Relaxed structures: SbNbO4

In SbNbO4, every Nb atom was replaced by V or Ta. Each began in the structure of SbNbO4, and the atoms and the lattice relaxed within its symmetry.

SbVO4 (Cmmm), spin-polarized, relaxed in PBEsol:
{"group": "Cmmm", "cell": {"a": 6.43, "b": 6.594, "c": 3.126}, "sites": [["O", "4h", 0.1886, 0, 0.5], ["O", "4i", 0, 0.3022, 0], ["Sb", "2c", 0, 0.5, 0.5], ["V", "2a", 0, 0, 0]]}

SbVO4 (Cmmm), held on the lattice of SbNbO4, spin-polarized, relaxed in PBEsol:
{"group": "Cmmm", "cell": {"a": 7.026, "b": 7.143, "c": 3.181}, "sites": [["O", "4g", 0.1978, 0.5, 0], ["O", "4j", 0, 0.1714, 0.5], ["Sb", "2c", 0, 0.5, 0.5], ["V", "2a", 0, 0, 0]]}
